Computed properties of La3TeS2 (P-3m1)

The starting structure is a calculated one from the Open Quantum Materials Database.

Structure relaxed by r2SCAN in our DFT code. Relaxed separately: the hybrid HSE06 (our DFT code).

Computing times, on virtual CPUs of a shared AMD EPYC server
Method | k-points | One run
r2SCAN (our DFT code) | 11×11×4 | 64 s on 1 CPU
r2SCAN+SOC (our DFT code) | 11×11×4 | 76 s on 2 CPUs
HSE06 (our DFT code) | 9×9×3 | 43 s on 4 CPUs
One run is the wall time to compute the 6-atom cell from scratch, at fixed geometry with those k-points, plus any analysis of its bands, orbitals and charges, which differs between methods.

The formation energy's elemental references include the S8 molecule. The plasma energy is the unscreened one, from the bands' slopes on the Fermi surface, which was sampled on a fine grid of its own, and not on the k-mesh. It is not the plasmon's energy, which is shifted by transitions between bands. Among metals that have been measured, Drude fits to optical data mostly come within 10% of such values for simple and noble metals. They are up to about 40% lower for transition metals and their compounds, and lower still for strongly correlated ones. The mean over directions is a root mean square. The resistivity is only the part that phonons cause in a perfect, ordered crystal, by the Boltzmann equation with harmonic phonons and no thermal expansion. In tests, half of 74 compounds measured 1.1 to 2 times r2SCAN's value, or 1.2 to 2.1 times PBEsol's, in part from their defects. A quarter measured more, carbides often several times as much, and a few about a third less than was computed. The mean over directions is the inverse of the mean conductivity, and is near a polycrystal's value. HSE06 tends to make a metal's bands too wide and its moments too large, so a GGA is often nearer to measurement.

The crystal is trigonal, P-3m1 (No. 164), with a = 4.290 Å, c = 10.635 Å. Its sites are S 2d (2/3, 1/3, 0.1543); Te 1b (0, 0, 1/2); La 1a (0, 0, 0), 2d (1/3, 2/3, 0.3023).

At 0 K, r2SCAN finds no imaginary vibration in a supercell of 192 atoms.

Formation energy (eV/atom): r2SCAN gives −2.231, HSE06 gives −2.165
Volume per atom (Å³): r2SCAN gives 28.24, HSE06 gives 27.79
Resistivity from phonons at 300 K (mean over directions), in μΩ cm: r2SCAN gives 44.8
Drude plasma energy (mean over directions), in eV: r2SCAN gives 3.63

It has no band gap in r2SCAN. It has none in HSE06 either. PBEsol in our DFT code disagrees on the resistivity from phonons at 300 K (mean over directions), giving 29.6 μΩ cm. LDA in the program GPAW has no result, as it didn't converge within the allowed steps. OFR2 in the program VASP has no result, as it failed a test of convergence.